Trigonal Hf4Ti2CN5 from first principles

This crystal was modelled from Hf4Nb2CN5 (P-3m1; itself made from HfN by substitution) by replacing Nb by Ti.

How was it computed?
VASP relaxed the cell in r2SCAN, with PBE PAW potentials (C, N, Ti_sv, Hf_pv), a 520 eV cutoff, Gaussian smearing of 0.1 eV. A copy was also relaxed with the machine-learned potential PET-OMAD-S.

Computing times, on virtual CPUs of a shared server
Method | k-points | One run
r2SCAN (VASP) | 11×11×2 | not given
r2SCAN (GPAW) | 11×11×2 | 5 min on 8 CPUs
TPSS (Quantum ESPRESSO) | 11×11×2 | not given
PET-OMAD-S | n/a | under 1 s on 1 CPU
One run is the wall time to compute the 12-atom cell from scratch, at fixed geometry with those k-points, plus any analysis of its bands, orbitals and charges, which differs between methods.

The formation energy's elemental references include diamond-cubic C. The density of states is a broadened average over interpolated bands, and can be 20% or more from the value at the Fermi level itself.

Where are the atoms?
The crystal is trigonal (P-3m1). Its primitive cell in extended XYZ format, in Å:
12
Lattice="3.0931 0 0 -1.5465 2.6787 0 0 0 16.0127" pbc="T T T"
C 0 0 0
N 0 0 13.237
N 0 0 2.775
N 0 0 5.309
N 0 0 8.006
N 0 0 10.704
Ti 0 1.786 4.002
Ti 1.547 0.893 12.011
Hf 1.547 0.893 1.359
Hf 0 1.786 14.654
Hf 1.547 0.893 6.634
Hf 0 1.786 9.379

What does the calculation predict?
Method | Formation energy (eV/atom) | Volume per atom (Å³) | Bulk modulus (GPa) | Density of states within 0.4 eV of E_F (states/eV per atom)
r2SCAN | −1.714 | 11.06 | n/a | 0.27
PET-OMAD-S | −1.667 | 10.85 | 246 | n/a

It has no band gap in r2SCAN, and the states at the Fermi level are mainly Ti d and Hf d. All-electron RPBE in the program Elk has no result, as it failed a test of convergence.

What is known of its stability?
At 0 K, PET-OMAD-S finds no imaginary vibration in a supercell of 48 atoms.